Relaxed structures: SnS2

Biaxial strain was applied to SnS2 in the (0001) plane. Positive strain is tensile. The atoms and the rest of the lattice relaxed, so that the only stress is the imposed one.

SnS2 (P63mc), relaxed in LDA (SIESTA):
{"group": "P6_3mc", "cell": {"a": 3.667, "c": 11.265}, "sites": [["S", "2a", 0, 0, 0.1319], ["S", "2b", "1/3", "2/3", 0.3683], ["Sn", "2b", "1/3", "2/3", 0.9998]]}

SnS2 (P63mc), -1% biaxial strain in the (0001) plane, relaxed in r2SCAN+D3(BJ) (VASP):
{"group": "P6_3mc", "cell": {"a": 3.622, "c": 11.988}, "sites": [["S", "2a", 0, 0, 0.123], ["S", "2b", "1/3", "2/3", 0.377], ["Sn", "2b", "1/3", "2/3", 0]]}

SnS2 (P63mc), -1% biaxial strain in the (0001) plane, relaxed in rev-vdW-DF2 (VASP):
{"group": "P6_3mc", "cell": {"a": 3.649, "c": 11.866}, "sites": [["S", "2a", 0, 0, 0.1261], ["S", "2b", "1/3", "2/3", 0.3739], ["Sn", "2b", "1/3", "2/3", 0.9999]]}

SnS2 (P63mc), -1% biaxial strain in the (0001) plane, relaxed in LDA (SIESTA):
{"group": "P6_3mc", "cell": {"a": 3.631, "c": 11.38}, "sites": [["S", "2a", 0, 0, 0.1317], ["S", "2b", "1/3", "2/3", 0.3685], ["Sn", "2b", "1/3", "2/3", 0.9998]]}

SnS2 (P63mc), +1% biaxial strain in the (0001) plane, relaxed in r2SCAN+D3(BJ) (VASP):
{"group": "P6_3mc", "cell": {"a": 3.695, "c": 11.797}, "sites": [["S", "2a", 0, 0, 0.1228], ["S", "2b", "1/3", "2/3", 0.3772], ["Sn", "2b", "1/3", "2/3", 0]]}

SnS2 (P63mc), +1% biaxial strain in the (0001) plane, relaxed in rev-vdW-DF2 (VASP):
{"group": "P6_3mc", "cell": {"a": 3.722, "c": 11.667}, "sites": [["S", "2a", 0, 0, 0.1262], ["S", "2b", "1/3", "2/3", 0.3739], ["Sn", "2b", "1/3", "2/3", 0.9999]]}

SnS2 (P63mc), +1% biaxial strain in the (0001) plane, relaxed in LDA (SIESTA):
{"group": "P6_3mc", "cell": {"a": 3.704, "c": 11.153}, "sites": [["S", "2a", 0, 0, 0.1321], ["S", "2b", "1/3", "2/3", 0.3681], ["Sn", "2b", "1/3", "2/3", 0.9997]]}

SnS2 (P63mc), +2% biaxial strain in the (0001) plane, relaxed in r2SCAN+D3(BJ) (VASP):
{"group": "P6_3mc", "cell": {"a": 3.732, "c": 11.717}, "sites": [["S", "2a", 0, 0, 0.1226], ["S", "2b", "1/3", "2/3", 0.3775], ["Sn", "2b", "1/3", "2/3", 0.9999]]}

SnS2 (P63mc), +2% biaxial strain in the (0001) plane, relaxed in rev-vdW-DF2 (VASP):
{"group": "P6_3mc", "cell": {"a": 3.759, "c": 11.563}, "sites": [["S", "2a", 0, 0, 0.1262], ["S", "2b", "1/3", "2/3", 0.3739], ["Sn", "2b", "1/3", "2/3", 0.9999]]}

SnS2 (P63mc), +2% biaxial strain in the (0001) plane, relaxed in r2SCAN+rVV10 (VASP):
{"group": "P6_3mc", "cell": {"a": 3.731, "c": 11.751}, "sites": [["S", "2a", 0, 0, 0.1224], ["S", "2b", "1/3", "2/3", 0.3776], ["Sn", "2b", "1/3", "2/3", 0.9999]]}

SnS2 (P63mc), +2% biaxial strain in the (0001) plane, relaxed in LDA (SIESTA):
{"group": "P6_3mc", "cell": {"a": 3.741, "c": 11.033}, "sites": [["S", "2a", 0, 0, 0.1324], ["S", "2b", "1/3", "2/3", 0.3679], ["Sn", "2b", "1/3", "2/3", 0.9997]]}

SnS2 (P63mc), +2% biaxial strain in the (0001) plane, other dimensions held, relaxed in r2SCAN+D3(BJ) (VASP):
{"group": "P6_3mc", "cell": {"a": 3.732, "c": 11.901}, "sites": [["S", "2a", 0, 0, 0.1209], ["S", "2b", "1/3", "2/3", 0.3792], ["Sn", "2b", "1/3", "2/3", 0]]}

SnS2 (P63mc), +2% biaxial strain in the (0001) plane, other dimensions held, relaxed in rev-vdW-DF2 (VASP):
{"group": "P6_3mc", "cell": {"a": 3.759, "c": 11.769}, "sites": [["S", "2a", 0, 0, 0.1242], ["S", "2b", "1/3", "2/3", 0.3759], ["Sn", "2b", "1/3", "2/3", 0.9999]]}

SnS2 (P63mc), +2% biaxial strain in the (0001) plane, other dimensions held, relaxed in LDA (SIESTA):
{"group": "P6_3mc", "cell": {"a": 3.741, "c": 11.269}, "sites": [["S", "2a", 0, 0, 0.1298], ["S", "2b", "1/3", "2/3", 0.3704], ["Sn", "2b", "1/3", "2/3", 0.9998]]}
